CoPtCu (P3m1)

The starting structure is that of Cu (Fm-3m), with 1/3 of the Cu replaced by Pt and 1/3 of the Cu replaced by Co in one ordered arrangement.

How was it computed?
Structure relaxed by PBEsol in the program Quantum ESPRESSO. Relaxed separately: the machine-learned potential SevenNet-l3i5.

Computing times, on virtual CPUs of a shared server
Method | k-points | One run
PBEsol (Quantum ESPRESSO) | 17×17×6 | 72 s on 8 CPUs
SevenNet-l3i5 | n/a | under 1 s on 1 CPU
One run is the wall time to compute the 3-atom cell from scratch, at fixed geometry with those k-points, plus any analysis of its bands, orbitals and charges, which differs between methods.

The density of states is a broadened average over interpolated bands, and can be 20% or more from the value at the Fermi level itself. The Fermi velocity is from interpolated bands, which at times puts it 10 to 20% too low. Bulk CoPtCu was computed with parallel spins. At its relaxed geometry under PBEsol, the lower of two antiparallel starts ends about 20 meV per magnetic atom higher, and no other order was tried.

Where are the atoms?
The crystal is trigonal (P3m1). Its primitive cell in extended XYZ format, in Å:
3
Lattice="2.6347 0 0 -1.3173 2.2817 0 0 0 6.2696" pbc="T T T"
Co 0 0 6.219
Cu 0 1.521 4.257
Pt 1.317 0.761 2.063

What is known of its stability?
At 0 K, SevenNet-l3i5 finds no imaginary vibration in a supercell of 48 atoms. In PBEsol it is unstable against its elements.

What does the calculation predict?
Property | PBEsol | SevenNet-l3i5
Formation energy (eV/atom) | 0.041 | 0.026
Spin moment per atom (μB) | 0.65 | n/a
Volume per atom (Å³) | 12.56 | 12.83
Bulk modulus (GPa) | n/a | 259
Density of states at E_F (states/eV per atom) | 0.90 | n/a
Mean Fermi velocity (10⁵ m/s) | 3.8 | n/a

It has no band gap in PBEsol, and the states at the Fermi level are mainly Co d and Pt d. The force field EAM disagrees on the bulk modulus, giving 169 GPa.